Crystal record: YCr9Si4 (I4/mcm)

The starting structure is that of YCo9Si4 (I4/mcm), with Co replaced by Cr.

VASP relaxed the atoms and the lattice in PBE, with PBE PAW potentials (Si, Cr_pv, Y_sv), a 520 eV cutoff, Gaussian smearing of 0.1 eV and 5×5×5 k-points along the computed cell's own vectors. The spins are collinear and spin–orbit coupling is left out, so no moment has an orbital part. An atom's moment is the part within a sphere round it, so the atoms' moments needn't add up to the cell's.

Computing times, on virtual CPUs of a shared Intel Xeon server
Method | k-points | Work | Runs | Total CPU time
PBE (VASP) | 5×5×5 | 1 cell of 28 atoms, relaxed | 3 | 4 h
A total includes any relaxation, mostly from another method's geometry, and further runs for band edges, spin states, other properties or references, whose cells and meshes can differ.

The PBE formation energy is against the pure elements, each relaxed by the same method, and has no fitted corrections. In a test on known compounds, such values lay typically 0.05 eV per atom from measured enthalpies, and over 0.18 in one case of ten. It doesn't show whether the crystal is stable against other compounds.

Property | Method and value
Net spin moment of the 28-atom cell | PBE gives 0.00 μB
Formation energy | PBE gives −0.210 eV/atom
Volume | PBE gives 13.40 Å³ per atom

In PBE the state given has no atom with a moment of 0.1 μB or more, and no gap or one of under 0.1 eV. Its spins started with sizes of 3 μB on Cr. The crystal was relaxed from a start with parallel spins. No antiparallel start was tried, and one might keep its moments. The relaxation kept the symmetry of the atoms and their starting spins. Any distortions of under 0.02 Å were then averaged out.

The crystal is tetragonal (I4/mcm). Its 28-atom cell in fractional coordinates:
a, b, c = 8.158, 8.158, 8.158 Å; α, β, γ = 121.43°, 121.43°, 87.54°
Si 0.057 0.557 0.8666
Si 0.6904 0.1904 0.1334
Si 0.557 0.6904 0.5
Si 0.1904 0.057 0.5
Si 0.943 0.443 0.1334
Si 0.3096 0.8096 0.8666
Si 0.443 0.3096 0.5
Si 0.8096 0.943 0.5
Cr 0.0604 0.1936 0.254
Cr 0.9396 0.8064 0.746
Cr 0.5604 0.3064 0.8667
Cr 0.4396 0.6936 0.1333
Cr 0.8064 0.0604 0.8667
Cr 0.1936 0.9396 0.1333
Cr 0.6936 0.5604 0.254
Cr 0.3064 0.4396 0.746
Cr 0.4361 0.9361 0.7207
Cr 0.2153 0.7153 0.2793
Cr 0.9361 0.2153 0.5
Cr 0.7153 0.4361 0.5
Cr 0.5639 0.0639 0.2793
Cr 0.7847 0.2847 0.7207
Cr 0.0639 0.7847 0.5
Cr 0.2847 0.5639 0.5
Cr 0 0.5 0.5
Cr 0.5 0 0.5
Y 0.75 0.75 0
Y 0.25 0.25 0

Spin moments in μB, in the same order of atoms:
PBE: 0.00 0.00 0.00 0.00 0.00 0.00 0.00 0.00 0.00 0.00 0.00 0.00 0.00 0.00 0.00 0.00 0.00 0.00 0.00 0.00 0.00 0.00 0.00 0.00 0.00 0.00 0.00 0.00